Relaxed structures: TaWCN

A uniaxial stress strained TaWCN along [010]. Positive strain is tensile. Indices refer to the conventional cell of the ordered crystal (Cm). The atoms and the rest of the lattice relaxed, so that the only stress is the imposed one.

TaWCN (Cm), +1.5% uniaxial strain along [010], relaxed in PBEsol (VASP):
{"group": "Cm", "cell": {"a": 7.585, "b": 2.964, "c": 5.037, "beta": 131.41}, "sites": [["C", "2a", 0.4965, 0, 0.8342], ["N", "2a", 0.0023, 0, 0.3336], ["Ta", "2a", 0.2497, 0, 0.2512], ["W", "2a", 0.2515, 0.5, 0.7478]]}

TaWCN (Cm), +3% uniaxial strain along [010], relaxed in PBEsol (VASP):
{"group": "Cm", "cell": {"a": 7.559, "b": 3.008, "c": 5.013, "beta": 131.32}, "sites": [["C", "2a", 0.4967, 0, 0.8351], ["N", "2a", 0.002, 0, 0.3334], ["Ta", "2a", 0.2496, 0, 0.2505], ["W", "2a", 0.2517, 0.5, 0.7477]]}

TaWCN (Cm), +4.5% uniaxial strain along [010], relaxed in PBEsol (VASP):
{"group": "Cm", "cell": {"a": 7.535, "b": 3.052, "c": 4.99, "beta": 131.23}, "sites": [["C", "2a", 0.4969, 0, 0.8361], ["N", "2a", 0.0016, 0, 0.333], ["Ta", "2a", 0.2495, 0, 0.2499], ["W", "2a", 0.252, 0.5, 0.7477]]}

TaWCN (Cm), +4.5% uniaxial strain along [010], other dimensions held, relaxed in PBEsol (VASP):
{"group": "Cm", "cell": {"a": 7.609, "b": 3.052, "c": 5.059, "beta": 131.48}, "sites": [["C", "2a", 0.4967, 0, 0.8354], ["N", "2a", 0.0019, 0, 0.3328], ["Ta", "2a", 0.2494, 0, 0.2506], ["W", "2a", 0.252, 0.5, 0.7478]]}
